Relaxed structures: Sr2Pd4SnGe3

In Sr2Pd4SnGe3, a fraction x of the Pd atoms was replaced by Au. Every composition used one cell of 20 atoms with 8 of these sites, and the atoms and the lattice relaxed.

Sr2Pd4SnGe3 (P-4m2), relaxed in r2SCAN:
{"group": "P-4m2", "cell": {"a": 4.437, "c": 10.465}, "sites": [["Ge", "1d", 0, 0, 0.5], ["Ge", "2g", 0, 0.5, 0.1163], ["Pd", "1a", 0, 0, 0], ["Pd", "1b", 0.5, 0.5, 0], ["Pd", "2g", 0, 0.5, 0.3583], ["Sn", "1c", 0.5, 0.5, 0.5], ["Sr", "2g", 0, 0.5, 0.7567]]}

Sr2Pd4SnGe3 (P-4m2), relaxed in PBEsol:
{"group": "P-4m2", "cell": {"a": 4.397, "c": 10.402}, "sites": [["Ge", "1d", 0, 0, 0.5], ["Ge", "2g", 0, 0.5, 0.1173], ["Pd", "1a", 0, 0, 0], ["Pd", "1b", 0.5, 0.5, 0], ["Pd", "2g", 0, 0.5, 0.3577], ["Sn", "1c", 0.5, 0.5, 0.5], ["Sr", "2g", 0, 0.5, 0.7566]]}

Sr2Pd3AuSnGe3 (Cm), relaxed in PBEsol:
{"group": "Cm", "cell": {"a": 8.839, "b": 8.816, "c": 11.427, "beta": 112.69}, "sites": [["Au", "2a", 0.0047, 0, 0.9998], ["Au", "2a", 0.4251, 0.5, 0.3503], ["Ge", "2a", 0.2463, 0.5, 0.505], ["Ge", "2a", 0.2588, 0, 0.5053], ["Ge", "2a", 0.2992, 0.5, 0.1102], ["Ge", "2a", 0.3197, 0, 0.1244], ["Ge", "4b", 0.438, 0.2435, 0.8779], ["Pd", "2a", 0.4306, 0, 0.3599], ["Pd", "2a", 0.4964, 0, 0.9991], ["Pd", "4b", 0.2485, 0.2466, 0.999], ["Pd", "4b", 0.3206, 0.2498, 0.6416], ["Sn", "4b", 0.0013, 0.2519, 0.5027], ["Sr", "2a", 0.1262, 0, 0.7564], ["Sr", "2a", 0.1321, 0.5, 0.7608], ["Sr", "4b", 0.122, 0.2484, 0.2432]]}

Sr4Pd3Au5Sn2Ge6 (Fmm2), relaxed in PBEsol:
{"group": "Fmm2", "cell": {"a": 8.873, "b": 8.882, "c": 21.491}, "sites": [["Au", "4a", 0, 0, 0.5752], ["Au", "8b", 0.25, 0.25, 0.4262], ["Au", "8d", 0.2437, 0, 0.2496], ["Ge", "4a", 0, 0, 0.1841], ["Ge", "4a", 0, 0, 0.6929], ["Ge", "8b", 0.25, 0.25, 0.3091], ["Ge", "8d", 0.244, 0, 0.0029], ["Pd", "4a", 0, 0, 0.069], ["Pd", "8c", 0, 0.2459, 0.2496], ["Sn", "8c", 0, 0.2486, 0.0012], ["Sr", "4a", 0, 0, 0.3711], ["Sr", "4a", 0, 0, 0.8687], ["Sr", "8b", 0.25, 0.25, 0.131]]}

Sr4PdAu7Sn2Ge6 (I-42m), relaxed in PBEsol:
{"group": "I-42m", "cell": {"a": 6.32, "c": 21.679}, "sites": [["Au", "2a", 0, 0, 0], ["Au", "4c", 0, 0.5, 0], ["Au", "8i", 0.2498, 0.2498, 0.1766], ["Ge", "4d", 0, 0.5, 0.25], ["Ge", "8i", 0.2428, 0.2428, 0.5607], ["Pd", "2b", 0, 0, 0.5], ["Sn", "4e", 0, 0, 0.2501], ["Sr", "8i", 0.2483, 0.2483, 0.8813]]}

Sr2Au4SnGe3 (P-4m2), relaxed in r2SCAN:
{"group": "P-4m2", "cell": {"a": 4.53, "c": 10.908}, "sites": [["Au", "1a", 0, 0, 0], ["Au", "1b", 0.5, 0.5, 0], ["Au", "2g", 0, 0.5, 0.3563], ["Ge", "1d", 0, 0, 0.5], ["Ge", "2g", 0, 0.5, 0.1251], ["Sn", "1c", 0.5, 0.5, 0.5], ["Sr", "2g", 0, 0.5, 0.7626]]}

Sr2Au4SnGe3 (P-4m2), relaxed in PBEsol:
{"group": "P-4m2", "cell": {"a": 4.491, "c": 10.848}, "sites": [["Au", "1a", 0, 0, 0], ["Au", "1b", 0.5, 0.5, 0], ["Au", "2g", 0, 0.5, 0.3559], ["Ge", "1d", 0, 0, 0.5], ["Ge", "2g", 0, 0.5, 0.1251], ["Sn", "1c", 0.5, 0.5, 0.5], ["Sr", "2g", 0, 0.5, 0.7626]]}
